Relaxed structures: Ti2GaO

In Ti2GaO, every Ti atom was replaced by Sn or Hf. Each began in the structure of Ti2GaO, and the atoms and the lattice relaxed within its symmetry.

Ti2GaO (R3m), relaxed in LDA (Quantum ESPRESSO):
{"group": "R3m", "cell": {"a": 2.889, "c": 20.189}, "sites": [["Ga", "3a", 0, 0, 0.558], ["O", "3a", 0, 0, 0.3906], ["Ti", "3a", 0, 0, 0.7855], ["Ti", "3a", 0, 0, 0.9959]]}

Ti2GaO (R3m), relaxed in vdW-DF3-opt1 (Quantum ESPRESSO):
{"group": "R3m", "cell": {"a": 2.914, "c": 20.545}, "sites": [["Ga", "3a", 0, 0, 0.558], ["O", "3a", 0, 0, 0.3906], ["Ti", "3a", 0, 0, 0.7862], ["Ti", "3a", 0, 0, 0.9952]]}

Ti2GaO (R3m), relaxed in r2SCAN+D3(BJ)-ATM (our DFT code):
{"group": "R3m", "cell": {"a": 2.894, "c": 20.853}, "sites": [["Ga", "3a", 0, 0, 0.442], ["O", "3a", 0, 0, 0.6096], ["Ti", "3a", 0, 0, 0.0057], ["Ti", "3a", 0, 0, 0.2128]]}

Ti2GaO (R3m), relaxed in HISS (our DFT code):
{"group": "R3m", "cell": {"a": 2.865, "c": 21.04}, "sites": [["Ga", "3a", 0, 0, 0.5581], ["O", "3a", 0, 0, 0.3903], ["Ti", "3a", 0, 0, 0.7874], ["Ti", "3a", 0, 0, 0.9941]]}

Sn2GaO (R3m), unstable to distortion according to a learned potential, relaxed in PBEsol (our DFT code):
{"group": "R3m", "cell": {"a": 3.294, "c": 25.548}, "sites": [["Ga", "3a", 0, 0, 0.4354], ["O", "3a", 0, 0, 0.633], ["Sn", "3a", 0, 0, 0.0085], ["Sn", "3a", 0, 0, 0.1931]]}

Sn2GaO (R3m), unstable to distortion according to a learned potential, relaxed in vdW-DF3-opt1 (Quantum ESPRESSO):
{"group": "R3m", "cell": {"a": 3.318, "c": 25.421}, "sites": [["Ga", "3a", 0, 0, 0.4362], ["O", "3a", 0, 0, 0.6313], ["Sn", "3a", 0, 0, 0.0075], ["Sn", "3a", 0, 0, 0.195]]}

Sn2GaO (R3m), unstable to distortion according to a learned potential, relaxed in r2SCAN+D3(BJ)-ATM (our DFT code):
{"group": "R3m", "cell": {"a": 3.302, "c": 25.955}, "sites": [["Ga", "3a", 0, 0, 0.4345], ["O", "3a", 0, 0, 0.6363], ["Sn", "3a", 0, 0, 0.0093], ["Sn", "3a", 0, 0, 0.1899]]}

Sn2GaO (R3m), unstable to distortion according to a learned potential, relaxed in HISS (our DFT code):
{"group": "R3m", "cell": {"a": 3.307, "c": 27.096}, "sites": [["Ga", "3a", 0, 0, 0.433], ["O", "3a", 0, 0, 0.6416], ["Sn", "3a", 0, 0, 0.0104], ["Sn", "3a", 0, 0, 0.1851]]}

Sn2GaO (R3m), unstable to distortion according to a learned potential, relaxed in HSE06 (our DFT code):
{"group": "R3m", "cell": {"a": 3.318, "c": 27.318}, "sites": [["Ga", "3a", 0, 0, 0.5669], ["O", "3a", 0, 0, 0.3591], ["Sn", "3a", 0, 0, 0.8142], ["Sn", "3a", 0, 0, 0.9898]]}

Hf2GaO (R3m), relaxed in PBEsol (our DFT code):
{"group": "R3m", "cell": {"a": 3.098, "c": 21.748}, "sites": [["Ga", "3a", 0, 0, 0.5578], ["Hf", "3a", 0, 0, 0.7891], ["Hf", "3a", 0, 0, 0.9925], ["O", "3a", 0, 0, 0.3906]]}

Hf2GaO (R3m), relaxed in LDA (Quantum ESPRESSO):
{"group": "R3m", "cell": {"a": 3.08, "c": 21.348}, "sites": [["Ga", "3a", 0, 0, 0.4422], ["Hf", "3a", 0, 0, 0.007], ["Hf", "3a", 0, 0, 0.2115], ["O", "3a", 0, 0, 0.6093]]}

Hf2GaO (R3m), relaxed in vdW-DF3-opt1 (Quantum ESPRESSO):
{"group": "R3m", "cell": {"a": 3.091, "c": 21.844}, "sites": [["Ga", "3a", 0, 0, 0.5578], ["Hf", "3a", 0, 0, 0.7895], ["Hf", "3a", 0, 0, 0.9921], ["O", "3a", 0, 0, 0.3906]]}

Hf2GaO (R3m), relaxed in r2SCAN+D3(BJ)-ATM (our DFT code):
{"group": "R3m", "cell": {"a": 3.084, "c": 22.128}, "sites": [["Ga", "3a", 0, 0, 0.5579], ["Hf", "3a", 0, 0, 0.7905], ["Hf", "3a", 0, 0, 0.9912], ["O", "3a", 0, 0, 0.3904]]}

Hf2GaO (R3m), relaxed in HISS (our DFT code):
{"group": "R3m", "cell": {"a": 3.1, "c": 22.034}, "sites": [["Ga", "3a", 0, 0, 0.4418], ["Hf", "3a", 0, 0, 0.0087], ["Hf", "3a", 0, 0, 0.2096], ["O", "3a", 0, 0, 0.61]]}

Hf2GaO (R3m), relaxed in HSE06 (our DFT code):
{"group": "R3m", "cell": {"a": 3.107, "c": 22.114}, "sites": [["Ga", "3a", 0, 0, 0.4419], ["Hf", "3a", 0, 0, 0.0083], ["Hf", "3a", 0, 0, 0.2099], ["O", "3a", 0, 0, 0.6098]]}

Hf2GaO (R3m), held on the lattice of Ti2GaO, relaxed in r2SCAN (our DFT code):
{"group": "R3m", "cell": {"a": 2.904, "c": 20.907}, "sites": [["Ga", "3a", 0, 0, 0.4423], ["Hf", "3a", 0, 0, 0.01], ["Hf", "3a", 0, 0, 0.2083], ["O", "3a", 0, 0, 0.6093]]}

Hf2GaO (R3m), held on the lattice of Ti2GaO, relaxed in PBEsol (our DFT code):
{"group": "R3m", "cell": {"a": 2.912, "c": 20.456}, "sites": [["Ga", "3a", 0, 0, 0.5576], ["Hf", "3a", 0, 0, 0.7907], ["Hf", "3a", 0, 0, 0.9909], ["O", "3a", 0, 0, 0.3909]]}

Hf2GaO (R3m), held on the lattice of Ti2GaO, relaxed in vdW-DF3-opt1 (Quantum ESPRESSO):
{"group": "R3m", "cell": {"a": 2.914, "c": 20.545}, "sites": [["Ga", "3a", 0, 0, 0.4424], ["Hf", "3a", 0, 0, 0.0094], ["Hf", "3a", 0, 0, 0.209], ["O", "3a", 0, 0, 0.6091]]}

Hf2GaO (R3m), held on the lattice of Ti2GaO, relaxed in r2SCAN+D3(BJ)-ATM (our DFT code):
{"group": "R3m", "cell": {"a": 2.894, "c": 20.853}, "sites": [["Ga", "3a", 0, 0, 0.5577], ["Hf", "3a", 0, 0, 0.7917], ["Hf", "3a", 0, 0, 0.9899], ["O", "3a", 0, 0, 0.3907]]}

Hf2GaO (R3m), held on the lattice of Ti2GaO, relaxed in HISS (our DFT code):
{"group": "R3m", "cell": {"a": 2.865, "c": 21.043}, "sites": [["Ga", "3a", 0, 0, 0.5577], ["Hf", "3a", 0, 0, 0.7916], ["Hf", "3a", 0, 0, 0.9901], ["O", "3a", 0, 0, 0.3906]]}

Hf2GaO (R3m), held on the lattice of Ti2GaO, relaxed in HSE06 (our DFT code):
{"group": "R3m", "cell": {"a": 2.887, "c": 20.971}, "sites": [["Ga", "3a", 0, 0, 0.5577], ["Hf", "3a", 0, 0, 0.7913], ["Hf", "3a", 0, 0, 0.9904], ["O", "3a", 0, 0, 0.3906]]}
